Relaxed structures: MgAg

Films of MgAg with (110) faces were cut to different thicknesses. Each has the bulk's composition, and bare surfaces. The in-plane lattice was held at the bulk's, and all atoms relaxed.

The (110) surface of MgAg (Pm-3m), 7.0 Å film, relaxed in PBEsol (VASP):
6
Lattice="3.283 0 0 0 4.6429 0 0 0 17.6421" pbc="T T F"
Mg 1.642 0 6.446
Ag 0 2.321 6.616
Ag 0 0 8.821
Mg 1.642 2.321 8.821
Ag 0 2.321 11.026
Mg 1.642 0 11.196

The (110) surface of MgAg (Pm-3m), 9.3 Å film, relaxed in PBEsol (VASP):
8
Lattice="3.283 0 0 0 4.6429 0 0 0 19.9631" pbc="T T F"
Mg 1.642 0 6.396
Ag 0 2.321 6.65
Ag 0 0 8.729
Mg 1.642 2.321 8.9
Mg 1.642 0 11.063
Ag 0 2.321 11.234
Ag 0 0 13.313
Mg 1.642 2.321 13.567

The (110) surface of MgAg (Pm-3m), 11.6 Å film, relaxed in PBEsol (VASP):
10
Lattice="3.283 0 0 0 4.6429 0 0 0 22.2842" pbc="T T F"
Mg 1.642 0 6.417
Ag 0 2.321 6.625
Ag 0 0 8.788
Mg 1.642 2.321 8.857
Mg 1.642 0 11.142
Ag 0 2.321 11.142
Mg 1.642 2.321 13.427
Ag 0 0 13.496
Ag 0 2.321 15.659
Mg 1.642 0 15.867

The (110) surface of MgAg (Pm-3m), 13.9 Å film, relaxed in PBEsol (VASP):
12
Lattice="3.283 0 0 0 4.6429 0 0 0 24.6052" pbc="T T F"
Mg 1.642 0 6.413
Ag 0 2.321 6.626
Ag 0 0 8.776
Mg 1.642 2.321 8.865
Mg 1.642 0 11.116
Ag 0 2.321 11.187
Ag 0 0 13.418
Mg 1.642 2.321 13.489
Mg 1.642 0 15.74
Ag 0 2.321 15.83
Ag 0 0 17.98
Mg 1.642 2.321 18.192
